Relaxed structures: BaS3

In BaS3, every Ba atom was replaced by Ca or Sr. Each began in the structure of BaS3, and the atoms and the lattice relaxed within its symmetry.

BaS3 (Aea2), relaxed in WC (GPAW):
{"group": "Aea2", "cell": {"a": 6.886, "b": 8.564, "c": 7.405}, "sites": [["Ba", "4a", 0, 0, 0.0032], ["S", "4a", 0, 0, 0.4735], ["S", "8b", 0.1293, 0.1656, 0.6411]]}

BaS3 (Aea2), relaxed in SOGGA (VASP):
{"group": "Aea2", "cell": {"a": 6.777, "b": 8.549, "c": 7.337}, "sites": [["Ba", "4a", 0, 0, 0.0031], ["S", "4a", 0, 0, 0.4737], ["S", "8b", 0.1283, 0.1661, 0.641]]}

CaS3 (Aea2), relaxed in PBEsol (Quantum ESPRESSO):
{"group": "Aea2", "cell": {"a": 6.541, "b": 7.729, "c": 6.727}, "sites": [["Ca", "4a", 0, 0, 0.0035], ["S", "4a", 0, 0, 0.4586], ["S", "8b", 0.1468, 0.1719, 0.6483]]}

CaS3 (Aea2), relaxed in WC (GPAW):
{"group": "Aea2", "cell": {"a": 6.554, "b": 7.724, "c": 6.736}, "sites": [["Ca", "4a", 0, 0, 0.0032], ["S", "4a", 0, 0, 0.4585], ["S", "8b", 0.1472, 0.1721, 0.6486]]}

CaS3 (Aea2), relaxed in SOGGA (VASP):
{"group": "Aea2", "cell": {"a": 6.485, "b": 7.725, "c": 6.693}, "sites": [["Ca", "4a", 0, 0, 0.0031], ["S", "4a", 0, 0, 0.4589], ["S", "8b", 0.146, 0.1724, 0.6484]]}

SrS3 (Aea2), relaxed in WC (GPAW):
{"group": "Aea2", "cell": {"a": 6.754, "b": 8.052, "c": 7.052}, "sites": [["S", "4a", 0, 0, 0.4661], ["S", "8b", 0.1411, 0.1688, 0.6454], ["Sr", "4a", 0, 0, 0.0018]]}

SrS3 (Aea2), relaxed in SOGGA (VASP):
{"group": "Aea2", "cell": {"a": 6.69, "b": 8.055, "c": 7.017}, "sites": [["S", "4a", 0, 0, 0.4666], ["S", "8b", 0.1397, 0.1689, 0.6451], ["Sr", "4a", 0, 0, 0.002]]}

SrS3 (Aea2), held on the lattice of BaS3, relaxed in HSE06 (VASP):
{"group": "Aea2", "cell": {"a": 7.076, "b": 8.557, "c": 7.609}, "sites": [["S", "4a", 0, 0, 0.4777], ["S", "8b", 0.1389, 0.156, 0.6398], ["Sr", "4a", 0, 0, 0.0015]]}

SrS3 (Aea2), held on the lattice of BaS3, relaxed in PBEsol (Quantum ESPRESSO):
{"group": "Aea2", "cell": {"a": 6.866, "b": 8.568, "c": 7.404}, "sites": [["S", "4a", 0, 0, 0.4733], ["S", "8b", 0.1389, 0.1608, 0.642], ["Sr", "4a", 0, 0, 0.0015]]}

SrS3 (Aea2), held on the lattice of BaS3, relaxed in r2SCAN (VASP):
{"group": "Aea2", "cell": {"a": 7.036, "b": 8.626, "c": 7.52}, "sites": [["S", "4a", 0, 0, 0.4755], ["S", "8b", 0.1377, 0.1581, 0.6402], ["Sr", "4a", 0, 0, 0.0028]]}

SrS3 (Aea2), held on the lattice of BaS3, relaxed in WC (GPAW):
{"group": "Aea2", "cell": {"a": 6.885, "b": 8.565, "c": 7.404}, "sites": [["S", "4a", 0, 0, 0.473], ["S", "8b", 0.1391, 0.161, 0.6421], ["Sr", "4a", 0, 0, 0.0015]]}

SrS3 (Aea2), held on the lattice of BaS3, relaxed in SOGGA (VASP):
{"group": "Aea2", "cell": {"a": 6.777, "b": 8.549, "c": 7.336}, "sites": [["S", "4a", 0, 0, 0.4728], ["S", "8b", 0.1372, 0.1618, 0.6422], ["Sr", "4a", 0, 0, 0.0017]]}

SrS3 (Aea2), held on the lattice of BaS3, relaxed in PBEsol+D3(BJ) (SIESTA):
{"group": "Aea2", "cell": {"a": 6.73, "b": 8.527, "c": 7.207}, "sites": [["S", "4a", 0, 0, 0.4683], ["S", "8b", 0.1384, 0.166, 0.644], ["Sr", "4a", 0, 0, 0.0024]]}
